Monoclinic Ni3Ir2Si5 from first principles

Ni3Ir2Si5 was modelled from Co3Pt2Si5 (C2/m; itself made from CoSi by substitution) by replacing Pt by Ir, then replacing Co by Ni.

Method
Structure relaxed by r2SCAN in the program VASP. Relaxed separately: PBEsol (Quantum ESPRESSO).

Computing times, on virtual CPUs of a shared Intel Xeon server
Method | k-points | One run
r2SCAN (VASP) | 9×9×7 | not given
r2SCAN (GPAW) | 9×9×7 | 43 min on 8 CPUs
PBEsol (Quantum ESPRESSO) | 9×9×7 | not given
One run is the wall time to compute the 10-atom cell from scratch, at fixed geometry with those k-points, plus any analysis of its bands, orbitals and charges, which differs between methods.

A machine-learned potential finds that this structure, once disturbed, distorts and gains at least 26 meV per atom. The properties listed below are for a state with no moment on Ni. The density of states is a broadened average over interpolated bands, and can be 20% or more from the value at the Fermi level itself.

Structure
The crystal is monoclinic (C2/m). Its primitive cell in JSON:
{"lattice_angstrom": [[-5.0361, 1.8108, -5.3444], [-5.0361, -1.8108, -5.3444], [-1.6024, 0.0, 5.091]], "species": ["Si", "Si", "Si", "Si", "Si", "Ni", "Ni", "Ni", "Ir", "Ir"], "fractional": [[0.0936, 0.0936, 0.9125], [0.7001, 0.7001, 0.2975], [0.2999, 0.2999, 0.7025], [0.9064, 0.9064, 0.0875], [0.5, 0.5, 0.5], [0.6745, 0.6745, 0.8432], [0.3255, 0.3255, 0.1568], [0.5, 0.5, 0.0], [0.8848, 0.8848, 0.5937], [0.1152, 0.1152, 0.4063]]}

Properties
Method | Formation energy (eV/atom) | Volume per atom (Å³) | Density of states at E_F (states/eV per atom)
r2SCAN | −0.324 | 12.39 | 0.37
PBEsol | −0.406 | 12.24 | 0.38

It has no band gap in r2SCAN, and the states at the Fermi level are mainly Ni d and Ir d. The machine-learned potential MACE-MPA-0 has no result, as it relaxes the parent to another structure.